Relaxed structures: Cd8S7Se

A uniaxial stress strained Cd8S7Se along [1-100]. Positive strain is tensile. The atoms and the rest of the lattice relaxed, so that the only stress is the imposed one.

Cd8S7Se (P3m1), relaxed in LDA (Quantum ESPRESSO):
{"group": "P3m1", "cell": {"a": 4.099, "c": 26.78}, "sites": [["Cd", "1a", 0, 0, 0.0006], ["Cd", "1a", 0, 0, 0.4954], ["Cd", "1b", "1/3", "2/3", 0.248], ["Cd", "1b", "1/3", "2/3", 0.6299], ["Cd", "1b", "1/3", "2/3", 0.8769], ["Cd", "1c", "2/3", "1/3", 0.1243], ["Cd", "1c", "2/3", "1/3", 0.3717], ["Cd", "1c", "2/3", "1/3", 0.7533], ["S", "1a", 0, 0, 0.0939], ["S", "1b", "1/3", "2/3", 0.3414], ["S", "1b", "1/3", "2/3", 0.7229], ["S", "1b", "1/3", "2/3", 0.9703], ["S", "1c", "2/3", "1/3", 0.2176], ["S", "1c", "2/3", "1/3", 0.465], ["S", "1c", "2/3", "1/3", 0.8467], ["Se", "1a", 0, 0, 0.5925]]}

Cd8S7Se (P3m1), +1.5% uniaxial strain along [1-100], relaxed in LDA (Quantum ESPRESSO):
{"group": "Cm", "cell": {"a": 7.207, "b": 4.069, "c": 26.681, "beta": 90.01}, "sites": [["Cd", "2a", 0.0021, 0, 0.0004], ["Cd", "2a", 0.1584, 0.5, 0.2478], ["Cd", "2a", 0.1702, 0.5, 0.6297], ["Cd", "2a", 0.1743, 0.5, 0.8767], ["Cd", "2a", 0.3258, 0, 0.3714], ["Cd", "2a", 0.3301, 0, 0.124], ["Cd", "2a", 0.3413, 0, 0.7531], ["Cd", "2a", 0.4981, 0.5, 0.4952], ["S", "2a", 0.0002, 0, 0.0942], ["S", "2a", 0.1557, 0.5, 0.3416], ["S", "2a", 0.1713, 0.5, 0.7231], ["S", "2a", 0.1721, 0.5, 0.9705], ["S", "2a", 0.328, 0, 0.4652], ["S", "2a", 0.3284, 0, 0.2178], ["S", "2a", 0.3443, 0, 0.8469], ["Se", "2a", 0.4998, 0.5, 0.5928]]}

Cd8S7Se (P3m1), +3% uniaxial strain along [1-100], relaxed in LDA (Quantum ESPRESSO):
{"group": "Cm", "cell": {"a": 7.314, "b": 4.041, "c": 26.574, "beta": 90.01}, "sites": [["Cd", "2a", 0.004, 0, 0.0002], ["Cd", "2a", 0.1508, 0.5, 0.2476], ["Cd", "2a", 0.1735, 0.5, 0.6295], ["Cd", "2a", 0.1814, 0.5, 0.8765], ["Cd", "2a", 0.3186, 0, 0.3712], ["Cd", "2a", 0.3273, 0, 0.1238], ["Cd", "2a", 0.3487, 0, 0.7529], ["Cd", "2a", 0.4962, 0.5, 0.4949], ["S", "2a", 0.0004, 0, 0.0944], ["S", "2a", 0.1455, 0.5, 0.3418], ["S", "2a", 0.1756, 0.5, 0.7233], ["S", "2a", 0.1771, 0.5, 0.9707], ["S", "2a", 0.323, 0, 0.4654], ["S", "2a", 0.3239, 0, 0.218], ["S", "2a", 0.3544, 0, 0.8471], ["Se", "2a", 0.4997, 0.5, 0.593]]}

Cd8S7Se (P3m1), +4.5% uniaxial strain along [1-100], relaxed in LDA (Quantum ESPRESSO):
{"group": "Cm", "cell": {"a": 7.42, "b": 4.012, "c": 26.455, "beta": 90.02}, "sites": [["Cd", "2a", 0.0055, 0, 0.9999], ["Cd", "2a", 0.1437, 0.5, 0.2473], ["Cd", "2a", 0.1767, 0.5, 0.6292], ["Cd", "2a", 0.1877, 0.5, 0.8763], ["Cd", "2a", 0.3122, 0, 0.3709], ["Cd", "2a", 0.3244, 0, 0.1236], ["Cd", "2a", 0.3557, 0, 0.7527], ["Cd", "2a", 0.4947, 0.5, 0.4947], ["S", "2a", 0.0004, 0, 0.0946], ["S", "2a", 0.1362, 0.5, 0.342], ["S", "2a", 0.1797, 0.5, 0.7236], ["S", "2a", 0.1815, 0.5, 0.9709], ["S", "2a", 0.3186, 0, 0.4656], ["S", "2a", 0.3196, 0, 0.2183], ["S", "2a", 0.3636, 0, 0.8474], ["Se", "2a", 0.4998, 0.5, 0.5932]]}

Cd8S7Se (P3m1), +4.5% uniaxial strain along [1-100], other dimensions held, relaxed in LDA (Quantum ESPRESSO):
{"group": "Cm", "cell": {"a": 7.42, "b": 4.1, "c": 26.781, "beta": 90.0}, "sites": [["Cd", "2a", 0.0043, 0, 0], ["Cd", "2a", 0.1511, 0.5, 0.7525], ["Cd", "2a", 0.1733, 0.5, 0.3708], ["Cd", "2a", 0.1815, 0.5, 0.1237], ["Cd", "2a", 0.3183, 0, 0.6289], ["Cd", "2a", 0.3276, 0, 0.8763], ["Cd", "2a", 0.3486, 0, 0.2473], ["Cd", "2a", 0.4957, 0.5, 0.5051], ["S", "2a", 0.0003, 0, 0.9055], ["S", "2a", 0.1457, 0.5, 0.658], ["S", "2a", 0.176, 0.5, 0.2767], ["S", "2a", 0.177, 0.5, 0.0293], ["S", "2a", 0.3231, 0, 0.5344], ["S", "2a", 0.3237, 0, 0.7818], ["S", "2a", 0.3541, 0, 0.1528], ["Se", "2a", 0.4999, 0.5, 0.4067]]}
